Crystal record: InAl4N4As (R3m)

InAl4N4As was derived from InAl4P4As (R3m; itself made from AlP by substitution) by replacing P by N.

The geometry is from r2SCAN (our DFT code, 500 eV cutoff) under symmetry constraints. Values from the hybrid HSE06 (our DFT code), PBEsol (our DFT code) and the machine-learned potential PET-OMat-S follow a separate relaxation.

Computing times, on virtual CPUs of a shared AMD EPYC server
Method | k-points | One run
r2SCAN (our DFT code) | 9×9×9 | 1.7 min on 1 CPU
PBEsol (our DFT code) | 9×9×9 | 42 s on 1 CPU
MS2 (VASP) | 9×9×9 | not given
HSE06 (our DFT code) | 9×9×9 | 87 s on 8 CPUs
PET-OMat-S | n/a | under 1 s on 1 CPU
One run is the wall time to compute the 10-atom cell from scratch, at fixed geometry with those k-points, plus any analysis of its bands, orbitals and charges, which differs between methods.

HSE06 tends to make a metal's bands too wide and its moments too large, so a GGA is often nearer to measurement. The density of states is a broadened average over interpolated bands, and can be 20% or more from the value at the Fermi level itself.

Trigonal, R3m (No. 160, hexagonal axes), with a = 3.317 Å, c = 42.269 Å
Al 3a (0, 0, 0.0101), 3a (0, 0, 0.4013), 3a (0, 0, 0.1972), 3a (0, 0, 0.5887)
N 3a (0, 0, 0.3560), 3a (0, 0, 0.7470), 3a (0, 0, 0.1535), 3a (0, 0, 0.5445)
As 3a (0, 0, 0.9524)
In 3a (0, 0, 0.7993)

At 0 K, r2SCAN finds no imaginary vibration at the zone centre.

Property | Method and value
Formation energy (eV/atom) | r2SCAN gives −0.813, HSE06 gives −0.698, PBEsol gives −0.701, PET-OMat-S gives −0.701
Volume per atom (Å³) | r2SCAN gives 13.43, HSE06 gives 13.37, PBEsol gives 13.35, PET-OMat-S gives 13.67
Bulk modulus (GPa) | PBEsol gives 135, PET-OMat-S gives 128
Density of states at E_F (states/eV per atom) | r2SCAN gives 0.05, HSE06 gives 0.05, PBEsol gives 0.14
Highest phonon at Γ (cm⁻¹) | r2SCAN gives 771, HSE06 gives 775, PBEsol gives 747, PET-OMat-S gives 736

It has no band gap in r2SCAN. It has none in HSE06 either. With 13×13×13 k-points in place of 9×9×9, r2SCAN gives a density of states at E_F of 0.12 states/eV per atom.